Relaxed structures: MgCd2STe2

In MgCd2STe2, a fraction x of the S atoms was replaced by Se. Every composition used one cell of 12 atoms with 2 of these sites, and the atoms and the lattice relaxed.

MgCd2STe2 (P3m1), relaxed in HSE06 (our DFT code):
{"group": "P3m1", "cell": {"a": 4.431, "c": 10.945}, "sites": [["Cd", "1a", 0, 0, 0.6922], ["Cd", "1c", "2/3", "1/3", 0.3327], ["Mg", "1b", "1/3", "2/3", 0.9765], ["S", "1a", 0, 0, 0.9253], ["Te", "1b", "1/3", "2/3", 0.2323], ["Te", "1c", "2/3", "1/3", 0.591]]}

MgCd2STe2 (started in P3m1), relaxed in LDA (SIESTA):
{"group": "Cm", "cell": {"a": 7.584, "b": 4.389, "c": 10.726, "beta": 90.09}, "sites": [["Cd", "2a", 0.1663, 0.5, 0.3328], ["Cd", "2a", 0.3337, 0, 0.6925], ["Mg", "2a", 0.4999, 0.5, 0.9733], ["S", "2a", 0.3333, 0, 0.9267], ["Te", "2a", 0.1671, 0.5, 0.5918], ["Te", "2a", 0.4997, 0.5, 0.2328]]}

Mg2Cd4SeSTe4 (Cm), relaxed in PBEsol (our DFT code):
{"group": "Cm", "cell": {"a": 23.021, "b": 4.442, "c": 7.679, "beta": 109.4}, "sites": [["Cd", "2a", 0.155, 0, 0.487], ["Cd", "2a", 0.1573, 0.5, 0.9924], ["Cd", "2a", 0.3325, 0, 0.9981], ["Cd", "2a", 0.335, 0.5, 0.5023], ["Mg", "2a", 0.0106, 0, 0.0215], ["Mg", "2a", 0.0112, 0.5, 0.5001], ["S", "2a", 0.0379, 0, 0.3714], ["Se", "2a", 0.0362, 0.5, 0.8692], ["Te", "2a", 0.2042, 0, 0.8695], ["Te", "2a", 0.2055, 0.5, 0.3742], ["Te", "2a", 0.382, 0.5, 0.884], ["Te", "2a", 0.3824, 0, 0.3802]]}

Mg2Cd4SeSTe4 (Cm), relaxed in r2SCAN (our DFT code):
{"group": "Cm", "cell": {"a": 23.288, "b": 4.468, "c": 7.729, "beta": 109.33}, "sites": [["Cd", "2a", 0.1547, 0, 0.4866], ["Cd", "2a", 0.1573, 0.5, 0.9923], ["Cd", "2a", 0.3326, 0, 0.9983], ["Cd", "2a", 0.3349, 0.5, 0.5023], ["Mg", "2a", 0.01, 0, 0.0205], ["Mg", "2a", 0.0106, 0.5, 0.5], ["S", "2a", 0.0378, 0, 0.3709], ["Se", "2a", 0.0366, 0.5, 0.87], ["Te", "2a", 0.2045, 0, 0.8695], ["Te", "2a", 0.2056, 0.5, 0.3744], ["Te", "2a", 0.3825, 0.5, 0.8845], ["Te", "2a", 0.383, 0, 0.3808]]}

Mg2Cd4SeSTe4 (Cm), relaxed in MS-PBEl (VASP):
{"group": "Cm", "cell": {"a": 23.372, "b": 4.485, "c": 7.759, "beta": 109.35}, "sites": [["Cd", "2a", 0.1648, 0, 0.4979], ["Cd", "2a", 0.1679, 0.5, 0.0035], ["Cd", "2a", 0.3417, 0, 0.0051], ["Cd", "2a", 0.3446, 0.5, 0.5125], ["Mg", "2a", 0.4896, 0, 0.5003], ["Mg", "2a", 0.4901, 0.5, 0.9794], ["S", "2a", 0.4621, 0.5, 0.629], ["Se", "2a", 0.4628, 0, 0.1293], ["Te", "2a", 0.118, 0.5, 0.6214], ["Te", "2a", 0.1184, 0, 0.1168], ["Te", "2a", 0.2941, 0, 0.6244], ["Te", "2a", 0.2957, 0.5, 0.1303]]}

Mg2Cd4SeSTe4 (Cm), relaxed in LDA (SIESTA):
{"group": "Cm", "cell": {"a": 22.868, "b": 4.423, "c": 7.648, "beta": 109.45}, "sites": [["Cd", "2a", 0.1546, 0, 0.4864], ["Cd", "2a", 0.158, 0.5, 0.9934], ["Cd", "2a", 0.3325, 0, 0.9978], ["Cd", "2a", 0.335, 0.5, 0.5025], ["Mg", "2a", 0.011, 0, 0.0213], ["Mg", "2a", 0.0115, 0.5, 0.5009], ["S", "2a", 0.0375, 0, 0.3711], ["Se", "2a", 0.0363, 0.5, 0.8691], ["Te", "2a", 0.2041, 0, 0.8687], ["Te", "2a", 0.2054, 0.5, 0.3748], ["Te", "2a", 0.3821, 0.5, 0.8841], ["Te", "2a", 0.3823, 0, 0.3798]]}

MgCd2SeTe2 (P3m1), relaxed in HSE06 (our DFT code):
{"group": "P3m1", "cell": {"a": 4.505, "c": 11.046}, "sites": [["Cd", "1b", "1/3", "2/3", 0.3321], ["Cd", "1c", "2/3", "1/3", 0.6833], ["Mg", "1a", 0, 0, 0.9837], ["Se", "1c", "2/3", "1/3", 0.9248], ["Te", "1a", 0, 0, 0.2375], ["Te", "1b", "1/3", "2/3", 0.5885]]}

MgCd2SeTe2 (started in P3m1), relaxed in LDA (SIESTA):
{"group": "Cm", "cell": {"a": 7.704, "b": 4.459, "c": 10.85, "beta": 90.09}, "sites": [["Cd", "2a", 0.1667, 0.5, 0.3326], ["Cd", "2a", 0.3334, 0, 0.6823], ["Mg", "2a", 0.4996, 0.5, 0.9822], ["Se", "2a", 0.3331, 0, 0.9252], ["Te", "2a", 0.0002, 0, 0.2387], ["Te", "2a", 0.1669, 0.5, 0.589]]}
